Trigonal AgAuNiSb from first principles

AgAuNiSb was modelled from AgAuNiSn (P3m1; itself made from Ag3Sn by substitution) by replacing Sn by Sb.

Structure relaxed by PBEsol in our DFT code. Relaxed separately: the hybrid HSE06 (our DFT code), the hybrid HISS+SOC (our DFT code) and the machine-learned potential PET-OMat-S.

Computing times, on virtual CPUs of a shared AMD EPYC server
Method | k-points | One run
PBEsol (our DFT code) | 13×13×4 | 29 s on 1 CPU
r2SCAN (GPAW) | 13×13×4 | not given
r2SCAN-L (VASP) | 13×13×4 | not given
HSE06 (our DFT code) | 11×11×3 | 68 s on 2 CPUs
HISS+SOC (our DFT code) | 11×11×3 | 2.8 min on 8 CPUs
RPA@r2SCAN (VASP) | n/a | not given
PET-OMat-S | n/a | under 1 s on 1 CPU
One run is the wall time to compute the 4-atom cell from scratch, at fixed geometry with those k-points, plus any analysis of its bands, orbitals and charges, which differs between methods. The RPA's time for a cell covers about twenty starts of its program, on the primitive cell and several k-meshes, which count as one run.

A machine-learned potential finds that this structure, once disturbed, distorts and gains at least 104 meV per atom. The properties listed below are for a state with no moment on Ni. The Fermi velocity is from interpolated bands, which at times puts it 10 to 20% too low. HSE06 tends to make a metal's bands too wide and its moments too large, so a GGA is often nearer to measurement. HISS+SOC tends to make a metal's bands too wide and its moments too large, so a GGA is often nearer to measurement. HISS is a doubly range-separated hybrid on PBE, with exact exchange only at middle range. The density of states is a broadened average over interpolated bands, and can be 20% or more from the value at the Fermi level itself.

The crystal is trigonal (P3m1). Its primitive cell in extended XYZ format, in Å:
4
Lattice="3.0685 0 0 -1.5342 2.6574 0 0 0 8.5669" pbc="T T T"
Ni 1.534 0.886 6.44
Ag 0 0 4.474
Sb 0 0 8.243
Au 1.534 0.886 2.26

Property | Method and value
Formation energy (eV/atom) | PBEsol gives 0.200, HSE06 gives 0.186, PET-OMat-S gives 0.173
Volume per atom (Å³) | PBEsol gives 17.46, HSE06 gives 18.21, HISS+SOC gives 18.03, PET-OMat-S gives 18.57
Density of states at E_F (states/eV per atom) | PBEsol gives 0.41, HSE06 gives 0.33, HISS+SOC gives 0.31
Highest phonon at Γ (cm⁻¹) | PBEsol gives 232, HSE06 gives 238, PET-OMat-S gives 226
Mean Fermi velocity (10⁵ m/s) | PBEsol gives 6.5, HSE06 gives 7.4, HISS+SOC gives 7.9

It has no band gap in PBEsol. It has none in HSE06 or HISS+SOC either.

At 0 K, PBEsol finds it unstable against strain, though r2SCAN in the program GPAW finds no imaginary vibration at the zone centre. In PBEsol it is unstable against its elements. The RPA's numerical error is about 5 meV per atom in a crystal with a clear gap and 15 in one without, or at times three times that, so it doesn't resolve smaller differences. Its formation energies count from magnetic elements whose own energies can be 0.1 to 0.2 eV per atom off. In RPA@r2SCAN (VASP), at the PBEsol geometry and so with some strain energy, this crystal's formation energy from the elements is 0.225 eV/atom.